Relaxed structures: Nb2CN

One point defect at a time was put into Nb2CN: C vacancy; H interstitial. The perfect cell has 36 atoms. Its lattice was held, and the atoms relaxed.

Nb2CN (P3m1), relaxed in r2SCAN:
{"group": "P3m1", "cell": {"a": 3.294, "c": 5.806}, "sites": [["C", "1b", "1/3", "2/3", 0.1315], ["N", "1c", "2/3", "1/3", 0.6339], ["Nb", "1b", "1/3", "2/3", 0.4808], ["Nb", "1c", "2/3", "1/3", 0.9838]]}

A neutral C vacancy in Nb2CN (P3m1), 36-atom cell, relaxed in r2SCAN:
{"group": "R3m", "cell": {"a": 9.882, "c": 17.419}, "sites": [["C", "3a", 0, 0, 0.277], ["C", "3a", 0, 0, 0.9235], ["C", "18c", 0.0002, 0.3322, 0.9296], ["N", "9b", 0.2173, 0.4347, 0.425], ["N", "9b", 0.2212, 0.4423, 0.7662], ["N", "9b", 0.222, 0.4441, 0.1088], ["Nb", "3a", 0, 0, 0.0414], ["Nb", "3a", 0, 0, 0.3977], ["Nb", "3a", 0, 0, 0.7346], ["Nb", "9b", 0.2103, 0.1052, 0.5602], ["Nb", "9b", 0.2153, 0.1076, 0.2163], ["Nb", "9b", 0.2216, 0.4432, 0.5439], ["Nb", "18c", 0.0043, 0.3487, 0.7129]]}

A neutral C vacancy in Nb2CN (P3m1), 36-atom cell, relaxed in PBE:
{"group": "R3m", "cell": {"a": 9.945, "c": 17.324}, "sites": [["C", "3a", 0, 0, 0.2751], ["C", "3a", 0, 0, 0.9208], ["C", "18c", 0.0006, 0.3351, 0.5966], ["N", "9b", 0.2175, 0.435, 0.4243], ["N", "9b", 0.2214, 0.1107, 0.4425], ["N", "9b", 0.2214, 0.1107, 0.0984], ["Nb", "3a", 0, 0, 0.0401], ["Nb", "3a", 0, 0, 0.3957], ["Nb", "3a", 0, 0, 0.7345], ["Nb", "9b", 0.2096, 0.1048, 0.5618], ["Nb", "9b", 0.2157, 0.1079, 0.2159], ["Nb", "9b", 0.2205, 0.441, 0.5438], ["Nb", "18c", 0.0026, 0.3467, 0.7141]]}

A neutral H interstitial in Nb2CN (P3m1), 36-atom cell, relaxed in r2SCAN:
{"group": "R3m", "cell": {"a": 9.882, "c": 17.419}, "sites": [["C", "9b", 0.2188, 0.1094, 0.7079], ["C", "9b", 0.2194, 0.1097, 0.3768], ["C", "9b", 0.2196, 0.1098, 0.0434], ["H", "3a", 0, 0, 0.1295], ["N", "9b", 0.0983, 0.5491, 0.2099], ["N", "9b", 0.099, 0.5495, 0.8782], ["N", "9b", 0.1071, 0.5536, 0.5451], ["Nb", "9b", 0.106, 0.553, 0.3266], ["Nb", "9b", 0.1076, 0.5538, 0.9942], ["Nb", "9b", 0.1076, 0.5538, 0.6609], ["Nb", "9b", 0.2079, 0.1039, 0.4932], ["Nb", "9b", 0.2084, 0.1042, 0.8242], ["Nb", "9b", 0.2119, 0.106, 0.1605]]}

A neutral H interstitial in Nb2CN (P3m1), 36-atom cell, relaxed in PBE:
{"group": "R3m", "cell": {"a": 9.945, "c": 17.324}, "sites": [["C", "9b", 0.2185, 0.1093, 0.0408], ["C", "9b", 0.2188, 0.1094, 0.3765], ["C", "9b", 0.2195, 0.1097, 0.7102], ["H", "3a", 0, 0, 0.4611], ["N", "9b", 0.0979, 0.5489, 0.2111], ["N", "9b", 0.0981, 0.549, 0.5427], ["N", "9b", 0.1082, 0.5541, 0.8776], ["Nb", "9b", 0.1055, 0.5527, 0.6603], ["Nb", "9b", 0.1073, 0.5537, 0.9943], ["Nb", "9b", 0.1079, 0.554, 0.3278], ["Nb", "9b", 0.2088, 0.1044, 0.8274], ["Nb", "9b", 0.2104, 0.1052, 0.158], ["Nb", "9b", 0.2111, 0.1055, 0.4948]]}
